Crystal record: RbVTe3 (C2221)

This crystal was modelled from CsVSe3 (C2221) by replacing Se by Te, then replacing Cs by Rb.

Method
PBEsol: plane-wave DFT (our DFT code), gave the structure
HSE06: hybrid DFT (our DFT code), relaxed for itself
MACE-MPA-0: machine-learned potential, relaxed for itself
r2SCAN: meta-GGA DFT (our DFT code), relaxed for itself

Computing times, on virtual CPUs of a shared AMD EPYC server
Method | k-points | One run
PBEsol (our DFT code) | 5×5×5 | 78 s on 1 CPU
r2SCAN (our DFT code) | 5×5×5 | 82 s on 1 CPU
TM (VASP) | 5×5×5 | not given
HSE06 (our DFT code) | 5×5×5 | 1.8 min on 8 CPUs
MACE-MPA-0 | n/a | under 1 s on 1 CPU
PBEsol+DMFT (w2dynamics) | 6×6×6 | not given
One run is the wall time to compute the 10-atom cell from scratch, at fixed geometry with those k-points, plus any analysis of its bands, orbitals and charges, which differs between methods. DMFT's k-points and times are for primitive cells, which can have fewer atoms, and one run covers its bands and all the iterations of its loop.

A machine-learned potential finds that this structure, once disturbed, distorts and gains at least 7 meV per atom. HSE06 tends to make a metal's bands too wide and its moments too large, so a GGA is often nearer to measurement. The density of states is a broadened average over interpolated bands, and can be 20% or more from the value at the Fermi level itself.

Structure
The crystal is orthorhombic, C2221 (No. 20), with a = 7.562 Å, b = 13.501 Å, c = 6.005 Å. Its sites are V 4a (0.445, 0, 0); Te 4b (0, 0.3410, 1/4), 8c (0.246, 0.0753, 0.291); Rb 4b (0, 0.1811, 3/4).

Properties
Property | PBEsol | HSE06 | MACE-MPA-0 | r2SCAN
Formation energy (eV/atom) | −0.530 | −0.601 | −0.575 | −0.653
Volume per atom (Å³) | 30.65 | 33.17 | 34.85 | 33.07
Bulk modulus (GPa) | 22 | n/a | n/a | 19
Density of states at E_F (states/eV per atom) | 0.27 | 0.16 | n/a | 0.24
Shear modulus (GPa) | 11 | n/a | n/a | 9
Debye temperature from elasticity (K) | 145 | n/a | n/a | 136
Highest phonon at Γ (cm⁻¹) | 308 | 316 | 241 | 301

It has no band gap in PBEsol, and the states at the Fermi level are mainly V d and Te p. It has none in HSE06 either. Dynamical mean-field theory (PBEsol+DMFT in w2dynamics; U = 4.9 eV and J = 0.64 eV on V d; a static U of 2 eV on Te p) describes the paramagnet at 600 K. Such results depend on U and J, and some true Mott insulators stay metals. The paramagnet is a Fermi liquid. It has a mass enhancement of 1.3 and no large unscreened d moment.

Stability
At 0 K, PBEsol finds no imaginary vibration at the zone centre, though MACE-MPA-0 finds a vibration that is very soft or unstable.